Relaxed structures: HgCN2

In HgCN2, every Hg atom was replaced by Mg, Cu, Zn or Cd. Each began in the structure of HgCN2, and the atoms and the lattice relaxed within its symmetry.

MgCN2 (R-3m), relaxed in rVV10:
{"group": "R-3m", "cell": {"a": 3.285, "c": 14.226}, "sites": [["C", "3a", 0, 0, 0], ["Mg", "3b", 0, 0, 0.5], ["N", "6c", 0, 0, 0.0867]]}

CuCN2 (P21/c), relaxed in r2SCAN+rVV10:
{"group": "P2_1/c", "cell": {"a": 5.063, "b": 6.357, "c": 5.399, "beta": 112.81}, "sites": [["C", "4e", 0.4738, 0.1257, 0.2593], ["Cu", "4e", 0.0066, 0.6225, 0.7516], ["N", "4e", 0.2063, 0.1304, 0.1649], ["N", "4e", 0.2664, 0.62, 0.1529]]}

ZnCN2 (R-3m), relaxed in rVV10:
{"group": "R-3m", "cell": {"a": 3.286, "c": 14.138}, "sites": [["C", "3a", 0, 0, 0], ["N", "6c", 0, 0, 0.0874], ["Zn", "3b", 0, 0, 0.5]]}

CdCN2 (C2/m), relaxed in rVV10:
{"group": "C2/m", "cell": {"a": 6.209, "b": 3.585, "c": 5.317, "beta": 112.95}, "sites": [["C", "2c", 0, 0, 0.5], ["Cd", "2b", 0, 0.5, 0], ["N", "4i", 0.084, 0, 0.7528]]}

CdCN2 (C2/m), relaxed in r2SCAN+rVV10:
{"group": "C2/m", "cell": {"a": 6.101, "b": 3.523, "c": 5.264, "beta": 112.84}, "sites": [["C", "2c", 0, 0, 0.5], ["Cd", "2b", 0, 0.5, 0], ["N", "4i", 0.0839, 0, 0.7531]]}

CdCN2 (P21/c), held on the lattice of HgCN2, relaxed in rVV10:
{"group": "P2_1/c", "cell": {"a": 5.533, "b": 7.097, "c": 6.874, "beta": 111.06}, "sites": [["C", "4e", 0.4784, 0.6254, 0.2262], ["Cd", "4e", 0.0248, 0.6325, 0.7929], ["N", "4e", 0.2337, 0.6288, 0.1692], ["N", "4e", 0.2854, 0.1213, 0.2203]]}

CdCN2 (P21/c), held on the lattice of HgCN2, relaxed in r2SCAN+rVV10:
{"group": "P2_1/c", "cell": {"a": 5.487, "b": 6.997, "c": 6.724, "beta": 111.41}, "sites": [["C", "4e", 0.4876, 0.6257, 0.2283], ["Cd", "4e", 0.0247, 0.6301, 0.7881], ["N", "4e", 0.2434, 0.6282, 0.1695], ["N", "4e", 0.2739, 0.1227, 0.2149]]}
